Relaxed structures: HfZrSe4

Biaxial strain was applied to HfZrSe4 in the (010) plane. Positive strain is tensile. Indices refer to the conventional cell of the ordered crystal (Pc). The atoms and the rest of the lattice relaxed, so that the only stress is the imposed one.

HfZrSe4 (Pc), -2% biaxial strain in the (010) plane, relaxed in PBE (GPAW):
{"group": "Pc", "cell": {"a": 6.289, "b": 6.813, "c": 6.354, "beta": 90.46}, "sites": [["Hf", "2a", 0.2809, 0.3106, 0.7535], ["Se", "2a", 0.0901, 0.3645, 0.1415], ["Se", "2a", 0.4263, 0.0063, 0.4952], ["Se", "2a", 0.5698, 0.4966, 0.5006], ["Se", "2a", 0.9132, 0.1369, 0.6415], ["Zr", "2a", 0.7197, 0.1885, 0.2418]]}

HfZrSe4 (Pc), -1% biaxial strain in the (010) plane, relaxed in PBE (GPAW):
{"group": "Pc", "cell": {"a": 6.353, "b": 6.767, "c": 6.419, "beta": 90.46}, "sites": [["Hf", "2a", 0.2803, 0.3111, 0.7538], ["Se", "2a", 0.0879, 0.3656, 0.138], ["Se", "2a", 0.4288, 0.0059, 0.4973], ["Se", "2a", 0.5673, 0.4979, 0.5018], ["Se", "2a", 0.9153, 0.1355, 0.6388], ["Zr", "2a", 0.7203, 0.1881, 0.2442]]}

HfZrSe4 (Pc), +1% biaxial strain in the (010) plane, relaxed in PBE (GPAW):
{"group": "Pc", "cell": {"a": 6.482, "b": 6.679, "c": 6.548, "beta": 90.46}, "sites": [["Hf", "2a", 0.2795, 0.3122, 0.7549], ["Se", "2a", 0.0846, 0.368, 0.1318], ["Se", "2a", 0.433, 0.0059, 0.5009], ["Se", "2a", 0.5631, 0.4997, 0.0042], ["Se", "2a", 0.9186, 0.1328, 0.6342], ["Zr", "2a", 0.7211, 0.1872, 0.248]]}

HfZrSe4 (Pc), +2% biaxial strain in the (010) plane, relaxed in PBE (GPAW):
{"group": "Pc", "cell": {"a": 6.546, "b": 6.637, "c": 6.613, "beta": 90.46}, "sites": [["Hf", "2a", 0.2794, 0.3128, 0.7554], ["Se", "2a", 0.0835, 0.3693, 0.1291], ["Se", "2a", 0.4348, 0.0063, 0.5025], ["Se", "2a", 0.5614, 0.4986, 0.0053], ["Se", "2a", 0.9198, 0.1315, 0.6323], ["Zr", "2a", 0.7212, 0.1867, 0.2495]]}

HfZrSe4 (Pc), +2% biaxial strain in the (010) plane, other dimensions held, relaxed in PBE (GPAW):
{"group": "Pc", "cell": {"a": 6.546, "b": 6.722, "c": 6.613, "beta": 90.46}, "sites": [["Hf", "2a", 0.2788, 0.3125, 0.7557], ["Se", "2a", 0.083, 0.3713, 0.1289], ["Se", "2a", 0.4362, 0.0048, 0.5026], ["Se", "2a", 0.5599, 0.4999, 0.5055], ["Se", "2a", 0.9203, 0.1296, 0.632], ["Zr", "2a", 0.7218, 0.1871, 0.2494]]}
